Crystal record: Ti2VIr2CoAl2 (I-4)

This crystal was modelled from Ti2VIr2CoAl2 (P-4m2) by rearranging the Co and Ir atoms into a pattern of space group I-4.

Structure relaxed by r2SCAN in the program VASP. Relaxed separately: PBEsol (Quantum ESPRESSO) and the machine-learned potential PET-OMat-S.

Computing times, on virtual CPUs of a shared Intel Xeon server
Method | k-points | One run
r2SCAN (VASP) | 6×6×6 | not given
r2SCAN (GPAW) | 6×6×6 | 26 min on 8 CPUs
PBEsol (Quantum ESPRESSO) | 6×6×6 | not given
PET-OMat-S | n/a | under 1 s on 1 CPU
PBEsol+DMFT (w2dynamics) | 6×6×6 | not given
One run is the wall time to compute the 16-atom cell from scratch, at fixed geometry with those k-points, plus any analysis of its bands, orbitals and charges, which differs between methods. DMFT's k-points and times are for primitive cells, which can have fewer atoms, and one run covers its bands and all the iterations of its loop.

r2SCAN tends to overstate a metal's moments. The density of states is a broadened average over interpolated bands, and can be 20% or more from the value at the Fermi level itself. The spins were started parallel, and another order may lie lower.

Property | r2SCAN | PBEsol | PET-OMat-S
Formation energy (eV/atom) | −0.798 | −0.654 | −0.688
Spin moment per atom (μB) | 0.50 | 0.34 | n/a
Volume per atom (Å³) | 13.97 | 13.58 | 14.08
Bulk modulus (GPa) | n/a | n/a | 178
Density of states within 0.4 eV of E_F (states/eV per atom) | 0.33 | 0.62 | n/a

It has no band gap in r2SCAN. Dynamical mean-field theory (PBEsol+DMFT in w2dynamics; U = 7.3 eV and J = 0.88 eV on Co d; U = 3.7 eV and J = 0.57 eV on Ti d; U = 4.9 eV and J = 0.64 eV on V d) describes the paramagnet at 600 K. Such results depend on U and J. The paramagnet is a bad metal, in which d electrons of V scatter too strongly to form quasiparticles, so it has no mass enhancement. It has unscreened d moments of up to 2.2 μB.

At 0 K, PET-OMat-S finds no imaginary vibration in a supercell of 64 atoms. In r2SCAN another ordering, of space group P-4m2, lies 105 meV/atom lower.

{"space_group": "I-4 (No. 82)", "abc_angstrom": [6.023, 6.023, 12.319], "angles": [90, 90, 90], "sites": [["Al", "8g", 0.2491, 0.2419, 0.3776], ["Ti", "8g", 0.261, 0.2493, 0.1255], ["V", "4e", 0, 0, 0.247], ["Ir", "4f", 0, 0.5, 0.0037], ["Co", "2d", 0.5, 0, 0.25], ["Ir", "2c", 0, 0.5, 0.25], ["Co", "2b", 0, 0, 0.5], ["Ir", "2a", 0, 0, 0]]}